Relaxed structures: Na3AlGeSe

Films of Na3AlGeSe with (010) faces were cut to different thicknesses. Each has the bulk's composition, and bare surfaces. Indices refer to the conventional cell of the ordered crystal (Ima2). The in-plane lattice was held at the bulk's, and all atoms relaxed.

Na3AlGeSe (Ima2), relaxed in PBEsol (GPAW):
{"group": "Ima2", "cell": {"a": 6.122, "b": 13.759, "c": 7.051}, "sites": [["Al", "4a", 0, 0, 0.2828], ["Ge", "4b", 0.25, 0.1131, 0.4561], ["Na", "4a", 0, 0, 0.7405], ["Na", "4b", 0.25, 0.1826, 0.0574], ["Na", "4b", 0.25, 0.6949, 0.9209], ["Se", "4b", 0.25, 0.5963, 0.5423]]}

The (010) surface of Na3AlGeSe (Ima2), 6.9 Å film, relaxed in PBEsol (GPAW):
12
Lattice="6.1218 -0.0002 0 -0.0002 7.0513 0 0 0 18.3633" pbc="T T F"
Na 4.591 0.537 6.581
Na 1.53 3.234 6.939
Ge 1.53 0.295 7.51
Se 4.591 3.193 7.916
Al 0 1.465 9.182
Al 3.061 1.465 9.182
Na 0 5.378 9.182
Na 3.061 5.378 9.182
Se 1.53 3.193 10.447
Ge 4.591 0.295 10.853
Na 4.591 3.234 11.424
Na 1.53 0.537 11.782

The (010) surface of Na3AlGeSe (Ima2), 13.8 Å film, relaxed in PBEsol (GPAW):
24
Lattice="6.1218 -0.0002 0 -0.0002 7.0513 0 0 0 25.2428" pbc="T T F"
Na 4.591 0.52 6.614
Na 1.53 3.221 6.875
Ge 1.53 0.328 7.525
Se 4.591 3.195 7.892
Al 0.006 1.499 9.186
Al 3.055 1.499 9.186
Na 3.063 5.363 9.197
Na 6.119 5.363 9.197
Se 1.53 3.226 10.493
Ge 4.591 0.281 10.754
Na 4.591 3.123 11.66
Na 1.53 0.585 11.894
Na 1.53 4.111 13.348
Na 4.591 6.649 13.583
Ge 4.591 3.806 14.489
Se 1.53 6.752 14.75
Na 3.063 1.838 16.046
Na 6.119 1.838 16.046
Al 0.006 5.025 16.057
Al 3.055 5.025 16.057
Se 4.591 6.72 17.351
Ge 1.53 3.854 17.718
Na 1.53 6.747 18.368
Na 4.591 4.045 18.629

The (010) surface of Na3AlGeSe (Ima2), 20.6 Å film, relaxed in PBEsol (GPAW):
36
Lattice="6.1218 -0.0002 0 -0.0002 7.0513 0 0 0 32.1222" pbc="T T F"
Na 4.591 0.532 6.614
Na 1.53 3.234 6.867
Ge 1.53 0.342 7.522
Se 4.591 3.209 7.889
Al 0.008 1.516 9.183
Al 3.053 1.516 9.183
Na 3.063 5.376 9.195
Na 6.12 5.376 9.195
Se 1.53 3.237 10.495
Ge 4.591 0.297 10.747
Na 4.591 3.137 11.661
Na 1.53 0.576 11.886
Na 1.53 4.078 13.371
Na 4.591 6.621 13.552
Ge 4.591 3.806 14.499
Se 1.53 6.727 14.738
Na 0 1.805 16.061
Na 3.061 1.805 16.061
Al 0 5.026 16.061
Al 3.061 5.025 16.061
Se 4.591 6.727 17.384
Ge 1.53 3.806 17.623
Na 1.53 6.621 18.57
Na 4.591 4.078 18.751
Na 4.591 0.576 20.236
Na 1.53 3.137 20.461
Ge 1.53 0.298 21.375
Se 4.591 3.237 21.627
Al 3.069 1.516 22.939
Al 6.114 1.516 22.94
Na 0.002 5.376 22.927
Na 3.059 5.376 22.927
Se 1.53 3.209 24.233
Ge 4.591 0.342 24.6
Na 4.591 3.233 25.255
Na 1.53 0.532 25.509
